Computed properties of Cd2Al (Cmmm)

Cd2Al was derived from Ag2Al (Cmmm) by replacing Ag by Zn, then replacing Zn by Cd.

Structure relaxed by r2SCAN in a DFT program. Relaxed separately: the hybrid HSE06, PBEsol and the machine-learned potential PET-OMAD-S.

Computing times, on virtual CPUs of a shared AMD EPYC server
Method | k-points | One run
r2SCAN | 10×10×10 | 1.7 min on 1 CPU
PBEsol | 10×10×10 | 55 s on 1 CPU
r2SCAN+rVV10 | 10×10×10 | 65 s on 1 CPU
HISS | 8×8×8 | 65 s on 8 CPUs
HSE06 | 8×8×8 | 56 s on 8 CPUs
PET-OMAD-S | n/a | under 1 s on 1 CPU
One run is the wall time to compute the 6-atom cell from scratch, at fixed geometry with those k-points, plus any analysis of its bands, orbitals and charges, which differs between methods.

HSE06 tends to make a metal's bands too wide and its moments too large, so a GGA is often nearer to measurement. The density of states is a broadened average over interpolated bands, and can be 20% or more from the value at the Fermi level itself.

data_Cd2Al
_symmetry_space_group_name_H-M 'Cmmm'
_symmetry_Int_Tables_number 65
_cell_length_a 4.291
_cell_length_b 12.97
_cell_length_c 4.36
_cell_angle_alpha 90
_cell_angle_beta 90
_cell_angle_gamma 90
loop_
_atom_site_label
_atom_site_fract_x
_atom_site_fract_y
_atom_site_fract_z
Al1 0 0.173 0.5
Cd1 0 0 0
Cd2 0 0.5 0.5
Cd3 0 0.3324 0

Formation energy (eV/atom): r2SCAN gives 0.148, HSE06 gives 0.122, PBEsol gives 0.110, PET-OMAD-S gives 0.108
Volume per atom (Å³): r2SCAN gives 20.22, HSE06 gives 20.67, PBEsol gives 19.76, PET-OMAD-S gives 19.81
Bulk modulus (GPa): PBEsol gives 65, PET-OMAD-S gives 61
Density of states at E_F (states/eV per atom): r2SCAN gives 0.31, HSE06 gives 0.30, PBEsol gives 0.33
Highest phonon at Γ (cm⁻¹): r2SCAN gives 197, HSE06 gives 187, PBEsol gives 196, PET-OMAD-S gives 184

It has no band gap in r2SCAN. It has none in HISS or HSE06 either.

At 0 K, r2SCAN finds no imaginary vibration at the zone centre, though the hybrid HISS in a DFT program finds almost no stiffness against one strain. In r2SCAN it is unstable against its elements.